Relaxed structures: Nb3WSi8

Films of Nb3WSi8 with (010) faces were cut to different thicknesses. Each has the bulk's composition, and bare surfaces. Indices refer to the conventional cell of the ordered crystal (Immm). On the tetragonal axes of the simpler crystal in which Nb and W aren't told apart, (010) is of the type {001}. The in-plane lattice was held at the bulk's, and all atoms relaxed.

The (010) surface of Nb3WSi8 (Immm), 4.1 Å film, relaxed in PBE:
12
Lattice="9.2503 0 0 0 4.623 0 0 0 15.7463" pbc="T T F"
Si 0.084 0 6.645
Si 4.541 0 6.645
Si 2.313 2.312 6.624
Si 6.938 2.312 6.656
W 2.313 0 7.873
Nb 6.938 0 7.873
Nb 0.03 2.312 7.873
Nb 4.595 2.312 7.873
Si 0.084 0 9.101
Si 4.541 0 9.101
Si 2.313 2.312 9.122
Si 6.938 2.312 9.091

The (010) surface of Nb3WSi8 (Immm), 8.1 Å film, relaxed in PBE:
24
Lattice="9.2503 0 0 0 4.623 0 0 0 19.8191" pbc="T T F"
Si 0.119 0 6.747
Si 4.506 0 6.747
Si 2.313 2.312 6.704
Si 6.938 2.312 6.709
Nb 6.938 0 7.839
Nb 0.035 2.312 7.841
Nb 4.59 2.312 7.841
W 2.313 0 8.043
Si 6.938 2.312 9.231
Si 4.643 0 9.282
Si 9.232 0 9.282
Si 2.313 2.312 9.297
Si 6.938 0 10.522
Si 0.018 2.312 10.537
Si 4.607 2.312 10.537
Si 2.313 0 10.588
W 6.938 2.312 11.776
Nb 4.66 0 11.978
Nb 9.216 0 11.978
Nb 2.313 2.312 11.981
Si 2.313 0 13.11
Si 6.938 0 13.115
Si 4.744 2.312 13.072
Si 9.131 2.312 13.072

The (010) surface of Nb3WSi8 (Immm), 12.2 Å film, relaxed in PBE:
36
Lattice="9.2503 0 0 0 4.623 0 0 0 23.892" pbc="T T F"
Si 2.313 2.312 6.687
Si 6.938 2.312 6.731
Si 0.106 0 6.76
Si 4.519 0 6.76
Nb 0.021 2.312 7.84
Nb 4.604 2.312 7.84
Nb 6.938 0 7.867
W 2.313 0 8.018
Si 0.006 0 9.282
Si 4.619 0 9.282
Si 2.313 2.312 9.271
Si 6.938 2.312 9.267
Si 2.313 0 10.604
Si 6.938 0 10.587
Si 4.629 2.312 10.589
Si 9.247 2.312 10.589
Nb 4.64 0 11.946
Nb 9.235 0 11.946
Nb 2.313 2.312 11.946
W 6.938 2.312 11.946
Si 2.313 0 13.287
Si 6.938 0 13.305
Si 4.629 2.312 13.303
Si 9.247 2.312 13.303
Si 0.006 0 14.61
Si 4.619 0 14.61
Si 2.313 2.312 14.621
Si 6.938 2.312 14.625
W 2.313 0 15.874
Nb 6.938 0 16.025
Nb 0.021 2.312 16.052
Nb 4.604 2.312 16.052
Si 0.106 0 17.132
Si 4.519 0 17.132
Si 2.313 2.312 17.205
Si 6.938 2.312 17.161
